Relaxed structures: BaCdAsF

In BaCdAsF, every Cd atom was replaced by Mg, Zn or Hg. Each began in the structure of BaCdAsF, and the atoms and the lattice relaxed within its symmetry.

BaCdAsF (P4/nmm), relaxed in LDA (Quantum ESPRESSO):
{"group": "P4/nmm", "origin": 2, "cell": {"a": 4.337, "c": 9.286}, "sites": [["As", "2c", 0.25, 0.25, 0.3194], ["Ba", "2c", 0.25, 0.25, 0.8445], ["Cd", "2b", 0.25, 0.75, 0.5], ["F", "2a", 0.25, 0.75, 0]]}

BaCdAsF (P4/nmm), relaxed in vdW-DF-cx (SIESTA):
{"group": "P4/nmm", "origin": 2, "cell": {"a": 4.409, "c": 9.417}, "sites": [["As", "2c", 0.25, 0.25, 0.3179], ["Ba", "2c", 0.25, 0.25, 0.844], ["Cd", "2b", 0.25, 0.75, 0.5], ["F", "2a", 0.25, 0.75, 0]]}

BaMgAsF (P4/nmm), relaxed in PBEsol (GPAW):
{"group": "P4/nmm", "origin": 2, "cell": {"a": 4.372, "c": 9.511}, "sites": [["As", "2c", 0.25, 0.25, 0.3363], ["Ba", "2c", 0.25, 0.25, 0.8451], ["F", "2a", 0.25, 0.75, 0], ["Mg", "2b", 0.25, 0.75, 0.5]]}

BaMgAsF (P4/nmm), relaxed in vdW-DF-cx (SIESTA):
{"group": "P4/nmm", "origin": 2, "cell": {"a": 4.404, "c": 9.515}, "sites": [["As", "2c", 0.25, 0.25, 0.3332], ["Ba", "2c", 0.25, 0.25, 0.8455], ["F", "2a", 0.25, 0.75, 0], ["Mg", "2b", 0.25, 0.75, 0.5]]}

BaZnAsF (P4/nmm), relaxed in vdW-DF-cx (SIESTA):
{"group": "P4/nmm", "origin": 2, "cell": {"a": 4.23, "c": 9.383}, "sites": [["As", "2c", 0.25, 0.25, 0.3391], ["Ba", "2c", 0.25, 0.25, 0.8343], ["F", "2a", 0.25, 0.75, 0], ["Zn", "2b", 0.25, 0.75, 0.5]]}

BaHgAsF (P4/nmm), relaxed in vdW-DF-cx (SIESTA):
{"group": "P4/nmm", "origin": 2, "cell": {"a": 4.461, "c": 9.015}, "sites": [["As", "2c", 0.25, 0.25, 0.311], ["Ba", "2c", 0.25, 0.25, 0.8413], ["F", "2a", 0.25, 0.75, 0], ["Hg", "2b", 0.25, 0.75, 0.5]]}

BaZnAsF (P4/nmm), held on the lattice of BaCdAsF, relaxed in r2SCAN (VASP) (doubtful):
{"group": "P4/nmm", "origin": 2, "cell": {"a": 4.427, "c": 9.575}, "sites": [["As", "2c", 0.25, 0.25, 0.3495], ["Ba", "2c", 0.25, 0.25, 0.8407], ["F", "2a", 0.25, 0.75, 0], ["Zn", "2b", 0.25, 0.75, 0.5]]}

BaZnAsF (P4/nmm), held on the lattice of BaCdAsF, relaxed in PBEsol (GPAW):
{"group": "P4/nmm", "origin": 2, "cell": {"a": 4.38, "c": 9.46}, "sites": [["As", "2c", 0.25, 0.25, 0.3476], ["Ba", "2c", 0.25, 0.25, 0.8387], ["F", "2a", 0.25, 0.75, 0], ["Zn", "2b", 0.25, 0.75, 0.5]]}

BaZnAsF (P4/nmm), held on the lattice of BaCdAsF, relaxed in vdW-DF-cx (SIESTA):
{"group": "P4/nmm", "origin": 2, "cell": {"a": 4.409, "c": 9.417}, "sites": [["As", "2c", 0.25, 0.25, 0.3427], ["Ba", "2c", 0.25, 0.25, 0.8383], ["F", "2a", 0.25, 0.75, 0], ["Zn", "2b", 0.25, 0.75, 0.5]]}
